Computed properties of Nb2Mo2AlC3 (P63/mmc)

The starting structure is a calculated one, made by putting other elements into a structure from the Materials Project or the Crystallography Open Database and relaxing it with the learned potential PET-OMat.

Our DFT code relaxed the cell in r2SCAN, with our DFT code's soft PAW datasets, plane waves to 500 eV, Gaussian smearing of 0.1 eV. A copy was also relaxed with PBEsol (our DFT code), the machine-learned potential SevenNet-l3i5 and the hybrid HSE06 (our DFT code).

Computing times, on virtual CPUs of a shared AMD EPYC server
Method | k-points | One run
r2SCAN (our DFT code) | 12×12×2 | 74 s on 1 CPU
r2SCAN (VASP) | 12×12×2 | not given
PBEsol (our DFT code) | 12×12×2 | 40 s on 1 CPU
v2-sregTM (VASP) | 12×12×2 | not given
r2SCAN+SOC (our DFT code) | 12×12×2 | 52 s on 4 CPUs
HSE06 (our DFT code) | 11×11×2 | 62 s on 8 CPUs
SevenNet-l3i5 | n/a | under 1 s on 1 CPU
One run is the wall time to compute the 16-atom cell from scratch, at fixed geometry with those k-points, plus any analysis of its bands, orbitals and charges, which differs between methods.

The formation energy's elemental references include diamond-cubic C. HSE06 tends to make a metal's bands too wide and its moments too large, so a GGA is often nearer to measurement. The density of states is a broadened average over interpolated bands, and can be 20% or more from the value at the Fermi level itself.

Formation energy (eV/atom): r2SCAN gives −0.463, PBEsol gives −0.446, SevenNet-l3i5 gives −0.369, HSE06 gives −0.466
Bulk modulus (GPa): PBEsol gives 239, SevenNet-l3i5 gives 195, HSE06 gives 248
Density of states within 0.4 eV of E_F (states/eV per atom): r2SCAN gives 0.45, PBEsol gives 0.47, HSE06 gives 0.36
Shear modulus (GPa): PBEsol gives 133, SevenNet-l3i5 gives 93, HSE06 gives 131

At 0 K, PBEsol finds no imaginary vibration at the zone centre.

The crystal is hexagonal (P63/mmc). Its primitive cell in extended XYZ format, in Å:
16
Lattice="3.1202 0 0 -1.5601 2.7022 0 0 0 23.6718" pbc="T T T"
C 0 0 0
C 0 0 11.836
C 0 1.801 14.491
C 1.56 0.901 9.18
C 1.56 0.901 2.656
C 0 1.801 21.016
Al 0 1.801 5.918
Al 1.56 0.901 17.754
Nb 0 1.801 1.353
Nb 1.56 0.901 22.319
Nb 1.56 0.901 13.188
Nb 0 1.801 10.483
Mo 0 0 3.704
Mo 0 0 19.967
Mo 0 0 15.54
Mo 0 0 8.132